Relaxed structures: VBGe2

In VBGe2, every V atom was replaced by Nb or Ta. Each began in the structure of VBGe2, and the atoms and the lattice relaxed within its symmetry.

NbBGe2 (R3m), held on the lattice of VBGe2, relaxed in PBEsol (VASP):
{"group": "R3m", "cell": {"a": 3.081, "c": 19.917}, "sites": [["B", "3a", 0, 0, 0.0602], ["Ge", "3a", 0, 0, 0.3326], ["Ge", "3a", 0, 0, 0.8958], ["Nb", "3a", 0, 0, 0.4614]]}
